Relaxed structures: BaSrCl4

In BaSrCl4, a fraction x of the Cl atoms was replaced by I. Every composition used one cell of 6 atoms with 4 of these sites, and the atoms and the lattice relaxed.

BaSrCl4 (R-3m), relaxed in vdW-DF3-opt1 (Quantum ESPRESSO):
{"group": "R-3m", "cell": {"a": 5.012, "c": 24.466}, "sites": [["Ba", "3a", 0, 0, 0], ["Cl", "6c", 0, 0, 0.1288], ["Cl", "6c", 0, 0, 0.3789], ["Sr", "3b", 0, 0, 0.5]]}

BaSrCl4 (R-3m), relaxed in r2SCAN+D3(BJ)-ATM (our DFT code):
{"group": "R-3m", "cell": {"a": 5.053, "c": 24.663}, "sites": [["Ba", "3a", 0, 0, 0], ["Cl", "6c", 0, 0, 0.1286], ["Cl", "6c", 0, 0, 0.3787], ["Sr", "3b", 0, 0, 0.5]]}

BaSrCl4 (R-3m), relaxed in HSE12 (our DFT code):
{"group": "R-3m", "cell": {"a": 5.076, "c": 24.77}, "sites": [["Ba", "3a", 0, 0, 0], ["Cl", "6c", 0, 0, 0.1285], ["Cl", "6c", 0, 0, 0.3786], ["Sr", "3b", 0, 0, 0.5]]}

BaSrCl4 (R-3m), relaxed in rev-vdW-DF2 (CP2K):
{"group": "R-3m", "cell": {"a": 5.092, "c": 24.85}, "sites": [["Ba", "3a", 0, 0, 0], ["Cl", "6c", 0, 0, 0.129], ["Cl", "6c", 0, 0, 0.379], ["Sr", "3b", 0, 0, 0.5]]}

BaSrICl3 (R3m), relaxed in PBEsol (our DFT code):
{"group": "R3m", "cell": {"a": 4.96, "c": 28.587}, "sites": [["Ba", "3a", 0, 0, 0.995], ["Cl", "3a", 0, 0, 0.3637], ["Cl", "3a", 0, 0, 0.6184], ["Cl", "3a", 0, 0, 0.8812], ["I", "3a", 0, 0, 0.1241], ["Sr", "3a", 0, 0, 0.5175]]}

BaSrICl3 (R3m), relaxed in HSE06 (our DFT code):
{"group": "R3m", "cell": {"a": 5.03, "c": 29.373}, "sites": [["Ba", "3a", 0, 0, 0.0054], ["Cl", "3a", 0, 0, 0.1185], ["Cl", "3a", 0, 0, 0.382], ["Cl", "3a", 0, 0, 0.6378], ["I", "3a", 0, 0, 0.8746], ["Sr", "3a", 0, 0, 0.4817]]}

BaSrI2Cl2 (R3m), unstable to distortion according to a learned potential, relaxed in PBEsol (our DFT code):
{"group": "R3m", "cell": {"a": 5.521, "c": 25.129}, "sites": [["Ba", "3a", 0, 0, 0.9983], ["Cl", "3a", 0, 0, 0.3772], ["Cl", "3a", 0, 0, 0.8724], ["I", "3a", 0, 0, 0.1333], ["I", "3a", 0, 0, 0.6236], ["Sr", "3a", 0, 0, 0.4952]]}

BaSrI2Cl2 (R3m), unstable to distortion according to a learned potential, relaxed in vdW-DF3-opt1 (Quantum ESPRESSO):
{"group": "R3m", "cell": {"a": 5.521, "c": 25.166}, "sites": [["Ba", "3a", 0, 0, 0.9987], ["Cl", "3a", 0, 0, 0.3771], ["Cl", "3a", 0, 0, 0.8718], ["I", "3a", 0, 0, 0.1338], ["I", "3a", 0, 0, 0.6233], ["Sr", "3a", 0, 0, 0.4953]]}

BaSrI2Cl2 (R3m), unstable to distortion according to a learned potential, relaxed in r2SCAN+D3(BJ)-ATM (our DFT code):
{"group": "R3m", "cell": {"a": 5.58, "c": 25.402}, "sites": [["Ba", "3a", 0, 0, 0.9983], ["Cl", "3a", 0, 0, 0.3774], ["Cl", "3a", 0, 0, 0.8722], ["I", "3a", 0, 0, 0.1333], ["I", "3a", 0, 0, 0.6234], ["Sr", "3a", 0, 0, 0.4952]]}

BaSrI2Cl2 (R3m), unstable to distortion according to a learned potential, relaxed in HSE06 (our DFT code):
{"group": "R3m", "cell": {"a": 5.633, "c": 25.445}, "sites": [["Ba", "3a", 0, 0, 0.9975], ["Cl", "3a", 0, 0, 0.3778], ["Cl", "3a", 0, 0, 0.8729], ["I", "3a", 0, 0, 0.1332], ["I", "3a", 0, 0, 0.6238], ["Sr", "3a", 0, 0, 0.4948]]}

BaSrI2Cl2 (R3m), unstable to distortion according to a learned potential, relaxed in HSE12 (our DFT code):
{"group": "R3m", "cell": {"a": 5.623, "c": 25.437}, "sites": [["Ba", "3a", 0, 0, 0.9976], ["Cl", "3a", 0, 0, 0.3778], ["Cl", "3a", 0, 0, 0.8729], ["I", "3a", 0, 0, 0.1332], ["I", "3a", 0, 0, 0.6237], ["Sr", "3a", 0, 0, 0.4948]]}

BaSrI2Cl2 (R3m), unstable to distortion according to a learned potential, relaxed in rev-vdW-DF2 (CP2K):
{"group": "R3m", "cell": {"a": 5.595, "c": 25.677}, "sites": [["Ba", "3a", 0, 0, 0.999], ["Cl", "3a", 0, 0, 0.3777], ["Cl", "3a", 0, 0, 0.8716], ["I", "3a", 0, 0, 0.1334], ["I", "3a", 0, 0, 0.6227], ["Sr", "3a", 0, 0, 0.4957]]}

BaSrI3Cl (R3m), unstable to distortion according to a learned potential, relaxed in PBEsol (our DFT code):
{"group": "R3m", "cell": {"a": 5.583, "c": 26.843}, "sites": [["Ba", "3a", 0, 0, 0.0073], ["Cl", "3a", 0, 0, 0.1243], ["I", "3a", 0, 0, 0.3795], ["I", "3a", 0, 0, 0.6233], ["I", "3a", 0, 0, 0.8674], ["Sr", "3a", 0, 0, 0.4983]]}

BaSrI3Cl (R3m), unstable to distortion according to a learned potential, relaxed in HSE06 (our DFT code):
{"group": "R3m", "cell": {"a": 5.687, "c": 27.294}, "sites": [["Ba", "3a", 0, 0, 0.9919], ["Cl", "3a", 0, 0, 0.8764], ["I", "3a", 0, 0, 0.1336], ["I", "3a", 0, 0, 0.3766], ["I", "3a", 0, 0, 0.6201], ["Sr", "3a", 0, 0, 0.5014]]}

BaSrI4 (R-3m), relaxed in r2SCAN (our DFT code):
{"group": "R-3m", "cell": {"a": 5.797, "c": 28.232}, "sites": [["Ba", "3a", 0, 0, 0], ["I", "6c", 0, 0, 0.128], ["I", "6c", 0, 0, 0.3779], ["Sr", "3b", 0, 0, 0.5]]}

BaSrI4 (R-3m), relaxed in PBEsol (our DFT code):
{"group": "R-3m", "cell": {"a": 5.684, "c": 27.731}, "sites": [["Ba", "3a", 0, 0, 0], ["I", "6c", 0, 0, 0.1278], ["I", "6c", 0, 0, 0.3777], ["Sr", "3b", 0, 0, 0.5]]}

BaSrI4 (R-3m), relaxed in vdW-DF3-opt1 (Quantum ESPRESSO):
{"group": "R-3m", "cell": {"a": 5.694, "c": 27.763}, "sites": [["Ba", "3a", 0, 0, 0], ["I", "6c", 0, 0, 0.1281], ["I", "6c", 0, 0, 0.378], ["Sr", "3b", 0, 0, 0.5]]}

BaSrI4 (R-3m), relaxed in HSE06 (our DFT code):
{"group": "R-3m", "cell": {"a": 5.787, "c": 28.202}, "sites": [["Ba", "3a", 0, 0, 0], ["I", "6c", 0, 0, 0.1279], ["I", "6c", 0, 0, 0.3778], ["Sr", "3b", 0, 0, 0.5]]}

BaSrI4 (R-3m), relaxed in HSE12 (our DFT code):
{"group": "R-3m", "cell": {"a": 5.783, "c": 28.177}, "sites": [["Ba", "3a", 0, 0, 0], ["I", "6c", 0, 0, 0.1278], ["I", "6c", 0, 0, 0.3778], ["Sr", "3b", 0, 0, 0.5]]}

BaSrI4 (R-3m), relaxed in rev-vdW-DF2 (CP2K):
{"group": "R-3m", "cell": {"a": 5.791, "c": 28.211}, "sites": [["Ba", "3a", 0, 0, 0], ["I", "6c", 0, 0, 0.1283], ["I", "6c", 0, 0, 0.3782], ["Sr", "3b", 0, 0, 0.5]]}
